Relaxed structures: SiO2

One point defect at a time was put into SiO2: O vacancy; Si vacancy. The perfect cell has 24 atoms. Its lattice was held, and the atoms relaxed.

A neutral O vacancy in SiO2 (P41212), 24-atom cell, relaxed in PBEsol (Quantum ESPRESSO):
23
Lattice="-5.0256 5.0256 0 -5.0256 -5.0256 0 5.0256 0 7.0026" pbc="T T T"
Si -3.682 -3.65 0.078
O -3.875 -2.093 0.488
O -4.123 2.991 0.616
O -3.844 0.459 1.161
O -4.137 -4.545 1.361
Si -3.792 -1.054 1.731
Si -4.116 3.969 1.927
O -2.352 -1.249 2.429
O -2.668 3.77 2.628
O -5.02 -1.282 2.771
Si -1.026 -1.457 3.337
Si -1.391 3.561 3.584
O -1.095 -2.988 3.906
O -1.535 2.062 4.175
O -1.171 -0.499 4.65
O -1.497 4.617 4.811
Si -1.117 -3.918 5.239
Si -1.15 0.978 5.311
O -4.634 1.079 5.813
O 0.38 1.243 5.756
O 2.876 1.615 6.397
O -2.153 1.059 6.597
Si 1.359 1.566 6.996

A neutral Si vacancy in SiO2 (P41212), 24-atom cell, spin-polarized, relaxed in PBEsol (Quantum ESPRESSO):
{"group": "C2", "cell": {"a": 15.705, "b": 7.107, "c": 7.107, "beta": 116.91}, "sites": [["O", "4c", 0.0026, 0.311, 0.3437], ["O", "4c", 0.0464, 0.8526, 0.8828], ["O", "4c", 0.0678, 0.5783, 0.6329], ["O", "4c", 0.0847, 0.1128, 0.1734], ["O", "4c", 0.161, 0.4516, 0.3024], ["O", "4c", 0.1778, 0.8697, 0.7353], ["O", "4c", 0.1915, 0.1914, 0.5779], ["O", "4c", 0.1981, 0.6236, 0.0236], ["Si", "2a", 0, 0.9835, 0], ["Si", "4c", 0.1109, 0.2736, 0.357], ["Si", "4c", 0.1198, 0.7368, 0.8235], ["Si", "4c", 0.2471, 0.5302, 0.2555]]}
